Relaxed structures: YbRh3B2

In YbRh3B2, every Rh atom was replaced by Pd or Au. Each began in the structure of YbRh3B2, and the atoms and the lattice relaxed within its symmetry.

YbRh3B2 (P6/mmm), relaxed in r2SCAN (VASP):
{"group": "P6/mmm", "cell": {"a": 5.518, "c": 2.904}, "sites": [["B", "2c", "1/3", "2/3", 0], ["Rh", "3g", 0, 0.5, 0.5], ["Yb", "1a", 0, 0, 0]]}

YbRh3B2 (P6/mmm), relaxed in PBEsol (VASP):
{"group": "P6/mmm", "cell": {"a": 5.486, "c": 2.887}, "sites": [["B", "2c", "1/3", "2/3", 0], ["Rh", "3g", 0, 0.5, 0.5], ["Yb", "1a", 0, 0, 0]]}

YbRh3B2 (P6/mmm), relaxed in SG4 (VASP):
{"group": "P6/mmm", "cell": {"a": 5.485, "c": 2.886}, "sites": [["B", "2c", "1/3", "2/3", 0], ["Rh", "3g", 0, 0.5, 0.5], ["Yb", "1a", 0, 0, 0]]}

YbPd3B2 (P6/mmm), unstable to distortion according to a learned potential, relaxed in r2SCAN (VASP):
{"group": "P6/mmm", "cell": {"a": 5.391, "c": 3.24}, "sites": [["B", "2c", "1/3", "2/3", 0], ["Pd", "3g", 0, 0.5, 0.5], ["Yb", "1a", 0, 0, 0]]}

YbPd3B2 (P6/mmm), unstable to distortion according to a learned potential, relaxed in PBEsol (VASP):
{"group": "P6/mmm", "cell": {"a": 5.35, "c": 3.216}, "sites": [["B", "2c", "1/3", "2/3", 0], ["Pd", "3g", 0, 0.5, 0.5], ["Yb", "1a", 0, 0, 0]]}

YbPd3B2 (P6/mmm), unstable to distortion according to a learned potential, relaxed in SG4 (VASP):
{"group": "P6/mmm", "cell": {"a": 5.351, "c": 3.212}, "sites": [["B", "2c", "1/3", "2/3", 0], ["Pd", "3g", 0, 0.5, 0.5], ["Yb", "1a", 0, 0, 0]]}

YbAu3B2 (P6/mmm), unstable to distortion according to a learned potential, relaxed in PBEsol (VASP):
{"group": "P6/mmm", "cell": {"a": 5.695, "c": 3.204}, "sites": [["Au", "3g", 0, 0.5, 0.5], ["B", "2c", "1/3", "2/3", 0], ["Yb", "1a", 0, 0, 0]]}

YbAu3B2 (P6/mmm), unstable to distortion according to a learned potential, relaxed in SG4 (VASP):
{"group": "P6/mmm", "cell": {"a": 5.687, "c": 3.203}, "sites": [["Au", "3g", 0, 0.5, 0.5], ["B", "2c", "1/3", "2/3", 0], ["Yb", "1a", 0, 0, 0]]}

YbAu3B2 (P6/mmm), held on the lattice of YbRh3B2, relaxed in r2SCAN (VASP):
{"group": "P6/mmm", "cell": {"a": 5.518, "c": 2.904}, "sites": [["Au", "3g", 0, 0.5, 0.5], ["B", "2c", "1/3", "2/3", 0], ["Yb", "1a", 0, 0, 0]]}

YbAu3B2 (P6/mmm), held on the lattice of YbRh3B2, relaxed in PBEsol (VASP):
{"group": "P6/mmm", "cell": {"a": 5.486, "c": 2.887}, "sites": [["Au", "3g", 0, 0.5, 0.5], ["B", "2c", "1/3", "2/3", 0], ["Yb", "1a", 0, 0, 0]]}

YbAu3B2 (P6/mmm), held on the lattice of YbRh3B2, relaxed in SG4 (VASP):
{"group": "P6/mmm", "cell": {"a": 5.485, "c": 2.886}, "sites": [["Au", "3g", 0, 0.5, 0.5], ["B", "2c", "1/3", "2/3", 0], ["Yb", "1a", 0, 0, 0]]}
